Relaxed structures: BiSb

Films of BiSb with (001) faces were cut to different thicknesses. Each has the bulk's composition, and bare surfaces. Indices refer to the conventional cell of the ordered crystal (P2/c). The in-plane lattice was held at the bulk's, and all atoms relaxed.

BiSb (P2/c), relaxed in PBEsol (VASP):
{"group": "P2/c", "cell": {"a": 4.55, "b": 8.869, "c": 7.675, "beta": 123.3}, "sites": [["Bi", "4g", 0.2904, 0.1309, 0.5118], ["Sb", "4g", 0.2981, 0.3812, 0.0211]]}

The (001) surface of BiSb (P2/c), 6.4 Å film, relaxed in PBEsol (VASP):
8
Lattice="4.5501 0 0 0 8.869 0 0 0 16.4783" pbc="T T F"
Sb 1.794 0.047 6.83
Sb 4.359 2.171 6.83
Bi 1.803 4.387 6.755
Bi 4.353 6.699 6.755
Sb 2.082 0.047 9.648
Sb 4.068 2.171 9.649
Bi 2.073 4.387 9.723
Bi 4.074 6.699 9.723

The (001) surface of BiSb (P2/c), 9.6 Å film, relaxed in PBEsol (VASP):
12
Lattice="4.5501 0 0 0 8.869 0 0 0 19.6859" pbc="T T F"
Bi 1.688 4.394 6.718
Bi 4.295 6.693 6.717
Sb 1.682 0.061 6.865
Sb 4.301 2.157 6.865
Sb 1.975 0.055 9.843
Sb 4.008 2.162 9.843
Bi 1.994 4.379 9.843
Bi 3.989 6.708 9.843
Sb 1.682 0.061 12.821
Sb 4.301 2.157 12.821
Bi 1.688 4.393 12.969
Bi 4.295 6.692 12.968

The (001) surface of BiSb (P2/c), 12.8 Å film, relaxed in PBEsol (VASP):
16
Lattice="4.5501 0 0 0 8.869 0 0 0 22.8935" pbc="T T F"
Bi 1.612 4.381 6.728
Bi 4.199 6.705 6.728
Sb 1.603 0.052 6.906
Sb 4.208 2.165 6.907
Sb 1.906 0.05 9.837
Sb 3.906 2.167 9.837
Bi 1.909 4.384 9.794
Bi 3.903 6.702 9.794
Sb 1.634 0.05 13.057
Sb 4.184 2.167 13.057
Bi 1.631 4.384 13.099
Bi 4.187 6.702 13.1
Sb 1.936 0.052 15.987
Sb 3.882 2.165 15.987
Bi 1.928 4.381 16.165
Bi 3.89 6.705 16.166
